Relaxed structures: LaCuAl3

The outermost plane of Cu on both faces of a (100) film of LaCuAl3 was replaced by Co, Ni or Au. The film has 20 atoms in its cell. They relaxed, at the in-plane lattice that an earlier step gave it.

A (100) film of LaCuAl3, about 8 Å thick, relaxed in PBEsol (GPAW):
20
Lattice="10.618 0 0 0 4.2528 0 0 0 19.3797" pbc="T T F"
Al 1.175 2.126 6.36
Al 2.771 0 6.544
Al 7.917 0 6.527
La 5.295 2.126 6.5
Cu 9.271 2.126 6.547
La 10.613 0 8.523
Al 2.683 2.126 8.622
Al 7.928 2.126 8.6
Cu 3.93 0 8.697
Al 6.304 0 8.65
Al 0.995 2.126 10.73
Cu 9.239 2.126 10.683
Al 2.619 0 10.78
Al 7.992 0 10.758
La 5.304 2.126 10.856
Cu 3.962 0 12.833
Al 8.08 2.126 12.835
La 10.604 0 12.879
Al 2.608 2.126 12.853
Al 6.484 0 13.02

A (100) film of LaCuAl3, about 8 Å thick, relaxed in LDA (CP2K):
20
Lattice="10.618 0 0 0 4.2528 0 0 0 19.3797" pbc="T T F"
Al 1.174 2.126 6.425
Al 2.746 0 6.593
Al 7.939 0 6.595
La 5.293 2.126 6.566
Cu 9.271 2.126 6.633
La 0.005 0 8.538
Al 7.913 2.126 8.632
Cu 3.932 0 8.703
Al 6.3 0 8.668
Al 2.698 2.126 8.651
Al 2.604 0 10.748
Al 8.007 0 10.729
Al 0.991 2.126 10.711
Cu 9.241 2.126 10.677
La 5.314 2.126 10.842
Cu 3.962 0 12.747
La 10.602 0 12.814
Al 2.63 2.126 12.785
Al 8.055 2.126 12.787
Al 6.483 0 12.954

A (100) film of LaCuAl3, about 8 Å thick, with Co for the outermost Cu, relaxed in PBEsol (GPAW):
20
Lattice="10.618 0 0 0 4.2528 0 0 0 19.6466" pbc="T T F"
Al 1.02 2.126 6.455
Al 2.703 0 6.631
Al 8.041 0 6.717
La 5.404 2.126 6.712
Co 9.218 2.126 6.848
La 10.533 0 8.603
Cu 3.969 0 8.695
Al 2.69 2.126 8.677
Al 7.976 2.126 8.829
Al 6.338 0 8.859
Al 2.667 0 10.817
Al 1.029 2.126 10.788
Al 7.999 0 10.97
La 5.224 2.126 11.043
Cu 9.278 2.126 10.952
Co 3.909 0 12.798
La 0.095 0 12.935
Al 2.732 2.126 12.929
Al 8.012 2.126 13.016
Al 6.329 0 13.191

A (100) film of LaCuAl3, about 8 Å thick, with Co for the outermost Cu, relaxed in LDA (CP2K):
20
Lattice="10.618 0 0 0 4.2528 0 0 0 19.6466" pbc="T T F"
Al 1.006 2.126 6.538
Al 2.681 0 6.697
Al 8.054 0 6.766
La 5.409 2.126 6.767
Co 9.211 2.126 6.914
La 10.532 0 8.635
Cu 3.978 0 8.713
Al 2.704 2.126 8.698
Al 7.968 2.126 8.85
Al 6.347 0 8.871
Al 2.659 0 10.797
Al 1.038 2.126 10.775
Al 8.013 0 10.949
Cu 9.287 2.126 10.933
La 5.223 2.126 11.012
Co 3.902 0 12.733
La 0.1 0 12.88
Al 2.745 2.126 12.881
Al 7.99 2.126 12.949
Al 6.315 0 13.108

A (100) film of LaCuAl3, about 8 Å thick, with Ni for the outermost Cu, relaxed in PBEsol (GPAW):
20
Lattice="10.618 0 0 0 4.2528 0 0 0 19.6466" pbc="T T F"
Al 1.05 2.126 6.496
Al 2.722 0 6.657
Al 8.021 0 6.701
La 5.377 2.126 6.671
Ni 9.222 2.126 6.796
La 10.573 0 8.65
Al 2.683 2.126 8.708
Cu 3.953 0 8.754
Al 6.331 0 8.82
Al 7.957 2.126 8.787
Al 1.022 2.126 10.827
Al 2.648 0 10.86
Al 7.992 0 10.939
Cu 9.262 2.126 10.892
La 5.264 2.126 10.997
Ni 3.913 0 12.85
Al 2.712 2.126 12.945
La 0.068 0 12.975
Al 8.031 2.126 12.99
Al 6.359 0 13.151

A (100) film of LaCuAl3, about 8 Å thick, with Ni for the outermost Cu, relaxed in LDA (CP2K):
20
Lattice="10.618 0 0 0 4.2528 0 0 0 19.6466" pbc="T T F"
Al 1.03 2.126 6.58
Al 2.693 0 6.716
La 5.383 2.126 6.733
Al 8.042 0 6.765
Ni 9.209 2.126 6.88
La 10.578 0 8.678
Al 2.698 2.126 8.73
Cu 3.962 0 8.762
Al 6.34 0 8.832
Al 7.955 2.126 8.811
Al 2.646 0 10.836
Al 1.031 2.126 10.814
Al 8.007 0 10.917
Cu 9.271 2.126 10.884
La 5.269 2.126 10.968
Ni 3.9 0 12.767
La 0.074 0 12.914
Al 2.733 2.126 12.882
Al 8.002 2.126 12.93
Al 6.339 0 13.066
